Relaxed structures: BeSiAs2

In BeSiAs2, one As atom in 16 was replaced by S, Ge or Se. All runs used one cell of 32 atoms, in which the atoms and the lattice relaxed.

S substituting for As in BeSiAs2 (I-42d), 1 in 16, spin-polarized, relaxed in r2SCAN (VASP):
32
Lattice="5.343 -5.3411 -0.0067 -5.343 -5.3411 -0.0067 -5.343 -0.0133 -10.5381" pbc="T T T"
Be -5.326 -5.351 -10.537
Si -2.672 -2.696 -10.52
As -4.094 -9.348 -9.275
As -6.58 -6.688 -9.229
As -1.229 -6.688 -9.229
As -4.094 -4.028 -9.183
Be -5.326 -8.025 -7.922
Si -2.645 -5.374 -7.878
Si -8.015 -5.339 -7.931
Be -5.355 -2.674 -7.887
As -4.007 -6.799 -6.568
As -6.704 -3.919 -6.58
As -1.306 -3.924 -6.571
As -3.989 -1.426 -6.59
Si -0.008 -5.396 -5.259
Si -5.345 -5.342 -5.284
Be -2.668 -2.685 -5.273
Be -2.696 -8.065 -5.232
As -3.919 -4.011 -3.957
S 1.411 -4.011 -3.957
As -1.454 -1.315 -3.974
As -1.454 -6.706 -3.94
Be 2.647 -5.298 -2.688
Si -0.008 -2.626 -2.654
Si -0.002 -8.021 -2.637
Be -2.668 -5.337 -2.641
As 1.336 -6.564 -1.352
As -1.361 -9.444 -1.341
As -3.989 -6.595 -1.324
As -1.306 -4.098 -1.343
Si -2.645 -2.648 -0.036
Be -0.012 -0.007 -0.02

S substituting for As in BeSiAs2 (I-42d), 1 in 16, spin-polarized, relaxed in PBEsol (VASP):
32
Lattice="5.3271 -5.3279 -0.0032 -5.3271 -5.3279 -0.0032 -5.3271 -0.0064 -10.4973" pbc="T T T"
Be -5.304 -5.33 -10.484
Si -2.662 -2.686 -10.473
As -4.096 -9.321 -9.247
As -6.539 -6.665 -9.189
As -1.203 -6.665 -9.189
As -4.096 -4.01 -9.132
Be -5.304 -8.001 -7.894
Si -7.989 -5.317 -7.902
Si -2.631 -5.359 -7.84
Be -5.342 -2.658 -7.842
As -3.97 -1.432 -6.561
As -3.992 -6.801 -6.54
As -6.69 -3.883 -6.545
As -1.298 -3.881 -6.549
Si -5.327 -5.327 -5.264
Be -2.658 -2.676 -5.251
Be -2.704 -8.049 -5.194
Si -0.012 -5.374 -5.244
As -1.462 -1.313 -3.96
As -1.462 -6.683 -3.918
As -3.89 -3.998 -3.939
S 1.387 -3.998 -3.939
Be 2.623 -5.275 -2.687
Si 0 -7.998 -2.617
Be -2.658 -5.32 -2.627
Si -0.012 -2.623 -2.634
As -1.363 -9.441 -1.336
As -3.97 -6.564 -1.316
As 1.335 -6.523 -1.341
As -1.298 -4.116 -1.329
Si -2.631 -2.638 -0.038
Be -0.015 -0.011 -0.032

Ge substituting for As in BeSiAs2 (I-42d), 1 in 16, spin-polarized, relaxed in r2SCAN (VASP):
32
Lattice="5.3319 -5.32 -0.01 -5.3319 -5.32 -0.01 -5.3319 -0.02 -10.7162" pbc="T T T"
Be -5.322 -10.651 -10.707
Si -2.684 -7.998 -10.724
As -4.096 -9.32 -9.367
As -6.58 -6.668 -9.389
As -1.258 -6.668 -9.389
As -4.096 -4.015 -9.411
Si -2.684 -5.337 -8.054
Be -5.322 -2.684 -8.071
Be -5.351 -7.998 -8.039
Si -8.002 -5.344 -8.041
As -4.006 -6.767 -6.701
As -6.646 -3.923 -6.722
As -1.356 -3.926 -6.708
As -4.018 -1.448 -6.712
Be -2.614 -7.984 -5.415
Si -5.332 -5.339 -5.356
Si 0.024 -5.307 -5.373
Be -2.675 -2.669 -5.365
As -1.434 -6.654 -4.033
As -3.914 -3.998 -4.026
Ge 1.474 -3.998 -4.026
As -1.434 -1.341 -4.019
Si 0 -7.976 -2.706
Be -2.675 -5.326 -2.687
Si 0.024 -2.688 -2.68
Be 2.718 -5.331 -2.647
As 1.326 -6.548 -1.361
As -1.314 -9.392 -1.34
As -4.018 -6.547 -1.34
As -1.356 -4.069 -1.344
Si -2.67 -7.971 -0.021
Be -0.019 -5.317 -0.023

Ge substituting for As in BeSiAs2 (I-42d), 1 in 16, spin-polarized, relaxed in PBEsol (VASP):
32
Lattice="5.3159 -5.3045 -0.0076 -5.3159 -5.3045 -0.0076 -5.3159 -0.0152 -10.6898" pbc="T T T"
Be -5.307 -10.615 -10.674
Si -2.679 -7.972 -10.695
As -6.543 -6.644 -9.363
As -1.239 -6.644 -9.363
As -4.101 -3.998 -9.39
As -4.101 -9.29 -9.336
Be -5.307 -2.673 -8.052
Be -5.337 -7.97 -8.014
Si -7.979 -5.326 -8.015
Si -2.679 -5.316 -8.031
As -3.995 -6.761 -6.681
As -6.623 -3.89 -6.704
As -1.35 -3.896 -6.686
As -4.009 -1.457 -6.691
Be -2.61 -7.957 -5.399
Be -2.667 -2.658 -5.351
Si -5.318 -5.322 -5.339
Si 0.029 -5.284 -5.347
As -1.446 -6.631 -4.023
As -3.884 -3.984 -4.014
Ge 1.501 -3.984 -4.014
As -1.446 -1.338 -4.005
Si -0.002 -7.951 -2.697
Be -2.667 -5.31 -2.678
Si 0.029 -2.684 -2.682
Be 2.706 -5.316 -2.637
As 1.321 -6.512 -1.355
As -1.307 -9.382 -1.332
As -4.009 -6.511 -1.338
As -1.35 -4.072 -1.343
Si -2.663 -7.946 -0.021
Be -0.021 -5.302 -0.022

Se substituting for As in BeSiAs2 (I-42d), 1 in 16, spin-polarized, relaxed in r2SCAN (VASP):
32
Lattice="5.3525 -5.3566 -0.0063 -5.3525 -5.3566 -0.0063 -5.3525 -0.0126 -10.5897" pbc="T T T"
Be -5.343 -5.37 -10.593
Be -0.004 -5.366 -10.591
Si -2.675 -2.697 -10.58
As -4.104 -9.377 -9.287
As -6.596 -6.707 -9.274
As -1.238 -6.707 -9.274
As -4.104 -4.037 -9.26
Be -5.343 -8.044 -7.955
Si -8.027 -5.36 -7.961
Be -5.356 -2.691 -7.951
Si -2.665 -5.377 -7.943
As -4.016 -6.801 -6.62
As -6.695 -3.933 -6.628
As -1.331 -3.933 -6.624
As -3.997 -1.456 -6.639
Si -0.052 -5.448 -5.352
Be -2.644 -8.023 -5.325
Si -5.349 -5.355 -5.308
Be -2.677 -2.698 -5.297
As -1.449 -6.717 -3.956
As -3.925 -4.022 -3.976
Se 1.409 -4.022 -3.976
As -1.449 -1.327 -3.996
Si 0.004 -8.046 -2.65
Be -2.677 -5.346 -2.655
Be 2.709 -5.378 -2.633
Si -0.052 -2.597 -2.6
As -1.342 -9.468 -1.33
As -3.997 -6.589 -1.312
As 1.337 -6.6 -1.338
As -1.331 -4.112 -1.327
Si -2.665 -2.667 -0.008

Se substituting for As in BeSiAs2 (I-42d), 1 in 16, spin-polarized, relaxed in PBEsol (VASP):
32
Lattice="5.3371 -5.3417 -0.0051 -5.3371 -5.3417 -0.0051 -5.3371 -0.0104 -10.5554" pbc="T T T"
Be -5.324 -5.353 -10.554
Si -2.665 -2.689 -10.542
As -4.108 -9.349 -9.262
As -6.556 -6.686 -9.242
As -1.212 -6.686 -9.242
As -4.108 -4.024 -9.223
Be -5.324 -8.019 -7.931
Si -2.653 -5.363 -7.915
Si -8.002 -5.342 -7.938
Be -5.342 -2.68 -7.918
As -4.002 -6.8 -6.598
As -6.678 -3.903 -6.602
As -1.325 -3.897 -6.606
As -3.979 -1.466 -6.617
Be -2.648 -8.007 -5.295
Si -0.055 -5.431 -5.339
Si -5.332 -5.341 -5.292
Be -2.667 -2.69 -5.279
As -3.897 -4.01 -3.962
Se 1.402 -4.01 -3.962
As -1.46 -1.324 -3.987
As -1.46 -6.696 -3.937
Si 0.005 -8.021 -2.637
Be 2.69 -5.355 -2.635
Be -2.667 -5.33 -2.645
Si -0.055 -2.59 -2.585
As -1.341 -9.46 -1.327
As -3.979 -6.555 -1.307
As 1.335 -6.562 -1.331
As -1.326 -4.123 -1.319
Be 5.332 -5.34 -0.007
Si -2.653 -2.657 -0.009
